Monoclinic CuAuAgIn from first principles

CuAuAgIn was derived from Au2AgIn (Pmmn) by making a 2 + 2 superlattice of Au and Cu (100) planes (on the ordered crystal's own axes).

The geometry is from PBEsol (VASP, 500 eV cutoff) under symmetry constraints. Values from the machine-learned potential PET-OMAD-S follow a separate relaxation.

Computing times, on virtual CPUs of a shared Intel Xeon server
Method | k-points | One run
PBEsol (VASP) | 6×5×4 | 2.4 min on 8 CPUs
r2SCAN (VASP) | 6×5×4 | 4.7 min on 16 CPUs
PET-OMAD-S | n/a | under 1 s on 1 CPU
One run is the wall time to compute the 16-atom cell from scratch, at fixed geometry with those k-points, plus any analysis of its bands, orbitals and charges, which differs between methods.

The density of states is a broadened average over interpolated bands, and can be 20% or more from the value at the Fermi level itself.

The crystal is monoclinic (P21/m). Its primitive cell in extended XYZ format, in Å:
16
Lattice="0 -4.9944 0.0326 -5.8118 0 0 0 0.0623 -9.1198" pbc="T T T"
Ag -2.906 -1.504 -6.707
Ag -2.906 -1.606 -2.386
Ag 0 -3.31 -8.981
Ag 0 -3.412 -4.66
In 0 -1.552 -6.71
In 0 -1.616 -2.384
In -2.906 -3.301 -8.983
In -2.906 -3.365 -4.657
Cu -4.359 -4.168 -6.785
Cu -4.359 -0.749 -4.582
Cu -1.453 -4.168 -6.785
Cu -1.453 -0.749 -4.582
Au -4.35 -4.133 -2.299
Au -4.367 -0.784 -9.068
Au -1.461 -4.133 -2.299
Au -1.445 -0.784 -9.068

Property | Method and value
Formation energy (eV/atom) | PBEsol gives −0.056, PET-OMAD-S gives −0.050
Volume per atom (Å³) | PBEsol gives 16.54, PET-OMAD-S gives 16.50
Bulk modulus (GPa) | PET-OMAD-S gives 111
Density of states within 0.4 eV of E_F (states/eV per atom) | PBEsol gives 0.32

It has no band gap in PBEsol.

At 0 K, PET-OMAD-S finds a vibration that is very soft or unstable.